Cubic TbPd4Au from first principles

This crystal was derived from TbNi4Au (F-43m) by replacing Ni by Mn, then replacing Mn by Pd.

How was it computed?
VASP relaxed the cell in PBEsol, with PBE PAW potentials (Pd, Tb, Au), a 500 eV cutoff, Gaussian smearing of 0.1 eV. That geometry also served for the hybrid HSE06 (VASP). A copy was also relaxed with the machine-learned potential SevenNet-0.

Computing times, on virtual CPUs of a shared Intel Xeon server
Method | k-points | One run
PBEsol (VASP) | 9×9×9 | 6.2 min on 8 CPUs
HSE06 (VASP) | 8×8×8 | 98 min on 16 CPUs
SevenNet-0 | n/a | under 1 s on 1 CPU
One run is the wall time to compute the 6-atom cell from scratch, at fixed geometry with those k-points, plus any analysis of its bands, orbitals and charges, which differs between methods. HSE06 (VASP) takes its exact exchange from every second k-point along each axis.

PBEsol: Without U the 4f levels lie too near the Fermi level. HSE06: An open 4f shell can settle in one of several states. HSE06 tends to make a metal's bands too wide and its moments too large, so a GGA is often nearer to measurement. The spins were started parallel, and another order may lie lower.

Where are the atoms?
data_TbPd4Au
_symmetry_space_group_name_H-M 'F-43m'
_symmetry_Int_Tables_number 216
_cell_length_a 7.4
_cell_length_b 7.4
_cell_length_c 7.4
_cell_angle_alpha 90
_cell_angle_beta 90
_cell_angle_gamma 90
loop_
_atom_site_label
_atom_site_fract_x
_atom_site_fract_y
_atom_site_fract_z
Pd1 0.1246 0.1246 0.6246
Tb1 0 0 0
Au1 0.25 0.25 0.25

What does the calculation predict?
Method | Formation energy (eV/atom) | Spin moment per atom (μB) | Volume per atom (Å³) | Bulk modulus (GPa)
PBEsol | −0.562 | 1.02 | 16.88 | n/a
HSE06 | n/a | 1.00 | n/a | n/a
SevenNet-0 | −0.592 | n/a | 17.93 | 132

It has no band gap in PBEsol, and the states at the Fermi level are mainly Tb f and Pd d. It has none in HSE06 either. r2SCAN-L in the program VASP has no result, as it failed a test of convergence.

What is known of its stability?
At 0 K, SevenNet-0 finds it unstable, with imaginary vibration at the zone centre (down to 32i cm⁻¹).